Relaxed structures: Ag2CdSiS2Se2

In Ag2CdSiS2Se2, a fraction x of the Si atoms was replaced by Ge. Every composition used one cell of 16 atoms with 2 of these sites, and the atoms and the lattice relaxed.

Ag2CdSiS2Se2 (Fmm2), relaxed in PBEsol (GPAW):
{"group": "Fmm2", "cell": {"a": 7.892, "b": 8.118, "c": 11.593}, "sites": [["Ag", "8b", 0.25, 0.25, 0.4988], ["Cd", "4a", 0, 0, 0.7647], ["S", "8d", 0.2192, 0, 0.3778], ["Se", "8c", 0, 0.2236, 0.1456], ["Si", "4a", 0, 0, 0.2666]]}

Ag4Cd2SiGeS4Se4 (Amm2), relaxed in HSE06 (VASP):
{"group": "Amm2", "cell": {"a": 8.001, "b": 8.209, "c": 11.944}, "sites": [["Ag", "8f", 0.2449, 0.248, 0.4997], ["Cd", "2a", 0, 0, 0.234], ["Cd", "2b", 0.5, 0, 0.738], ["Ge", "2b", 0.5, 0, 0.2347], ["S", "4c", 0.216, 0, 0.6273], ["S", "4c", 0.2772, 0, 0.1218], ["Se", "4d", 0, 0.2213, 0.8494], ["Se", "4e", 0.5, 0.2267, 0.3565], ["Si", "2a", 0, 0, 0.7334]]}

Ag4Cd2SiGeS4Se4 (Amm2), relaxed in PBEsol (GPAW):
{"group": "Amm2", "cell": {"a": 7.932, "b": 8.163, "c": 11.65}, "sites": [["Ag", "8f", 0.2448, 0.248, 0.5013], ["Cd", "2a", 0, 0, 0.2321], ["Cd", "2b", 0.5, 0, 0.7369], ["Ge", "2b", 0.5, 0, 0.2353], ["S", "4c", 0.2194, 0, 0.6232], ["S", "4c", 0.2737, 0, 0.1172], ["Se", "4d", 0, 0.2248, 0.8522], ["Se", "4e", 0.5, 0.2302, 0.3603], ["Si", "2a", 0, 0, 0.7335]]}

Ag4Cd2SiGeS4Se4 (Amm2), relaxed in r2SCAN (VASP):
{"group": "Amm2", "cell": {"a": 7.99, "b": 8.213, "c": 11.847}, "sites": [["Ag", "8f", 0.2445, 0.2477, 0.5007], ["Cd", "2a", 0, 0, 0.233], ["Cd", "2b", 0.5, 0, 0.7376], ["Ge", "2b", 0.5, 0, 0.2347], ["S", "4c", 0.2165, 0, 0.6259], ["S", "4c", 0.2767, 0, 0.1198], ["Se", "4d", 0, 0.222, 0.8501], ["Se", "4e", 0.5, 0.2272, 0.3579], ["Si", "2a", 0, 0, 0.7333]]}
